Relaxed structures: YNbO4

In YNbO4, every O atom was replaced by S or Se. Each began in the structure of YNbO4, and the atoms and the lattice relaxed within its symmetry.

YNbO4 (I41/a), relaxed in PBEsol (GPAW):
{"group": "I4_1/a", "origin": 2, "cell": {"a": 5.155, "c": 10.863}, "sites": [["Nb", "4a", 0, 0.25, 0.125], ["O", "16f", 0.1789, 0.4995, 0.2155], ["Y", "4b", 0, 0.25, 0.625]]}

YNbS4 (I41/a), unstable to distortion according to a learned potential, relaxed in PBEsol (GPAW):
{"group": "I4_1/a", "origin": 2, "cell": {"a": 6.216, "c": 13.639}, "sites": [["Nb", "4a", 0, 0.25, 0.125], ["S", "16f", 0.1652, 0.0189, 0.7883], ["Y", "4b", 0, 0.25, 0.625]]}

YNbSe4 (I41/a), unstable to distortion according to a learned potential, relaxed in HSE06 (VASP):
{"group": "I4_1/a", "origin": 2, "cell": {"a": 6.559, "c": 14.622}, "sites": [["Nb", "4a", 0, 0.25, 0.125], ["Se", "16f", 0.1582, 0.024, 0.7915], ["Y", "4b", 0, 0.25, 0.625]]}
